MgGaBi (F-43m)

MgGaBi was modelled from MgInBi (F-43m) by replacing In by Ga.

r2SCAN: meta-GGA DFT (VASP), gave the structure
HSE06: hybrid DFT (VASP), relaxed for itself
PBEsol: plane-wave DFT (VASP), relaxed for itself
AM05+SOC: all-electron DFT (Elk), at the r2SCAN geometry

Computing times, on virtual CPUs of a shared Intel Xeon server
Method | k-points | One run
r2SCAN (VASP) | 8×8×8 | not given
PBEsol (VASP) | 8×8×8 | not given
AM05+SOC (Elk) | 8×8×8 | 6.2 min on 2 CPUs
TM (VASP) | 8×8×8 | not given
mBJ (VASP) | 8×8×8 | not given
HSEsol (VASP) | 3×3×3 | not given
HSE06 (VASP) | 3×3×3 | not given
One run is the wall time to compute the 3-atom cell from scratch, at fixed geometry with those k-points, plus any analysis of its bands, orbitals and charges, which differs between methods. Semilocal runs correct the energies, forces and stresses of HSEsol (VASP) and HSE06 (VASP) for a coarse k-mesh, and a single run's time leaves them out.

The HSE06 k-mesh is coarse, which can put its gap about 0.1 eV off.

Band gap (eV): r2SCAN gives 0.31, HSE06 gives 0.39, PBEsol gives 0.23, AM05+SOC gives 0.00
Formation energy (eV/atom): r2SCAN gives −0.029, HSE06 gives −0.067, PBEsol gives −0.036
Volume per atom (Å³): r2SCAN gives 26.61, HSE06 gives 26.85, PBEsol gives 26.18
Bulk modulus (GPa): PBEsol gives 41
Harmonic-mean electron mass (m_e): r2SCAN gives 0.127, HSE06 gives 0.135
Harmonic-mean hole mass (m_e): r2SCAN gives 0.08, HSE06 gives 0.08
Shear modulus (GPa): PBEsol gives 8
Highest TO phonon at Γ (cm⁻¹): PBEsol gives 212

In r2SCAN the gap is indirect; the valence edge is mainly Bi p and Ga s.

At 0 K, PBEsol finds it unstable, with imaginary vibration in a supercell of 18 atoms (down to 35i cm⁻¹), though PBEsol in the program GPAW finds no imaginary vibration at the zone centre.

The crystal is cubic (F-43m). Its primitive cell in extended XYZ format, in Å:
3
Lattice="0 3.4177 3.4177 3.4177 0 3.4177 3.4177 3.4177 0" pbc="T T T"
Mg 0 0 0
Ga 5.127 5.127 5.127
Bi 1.709 1.709 1.709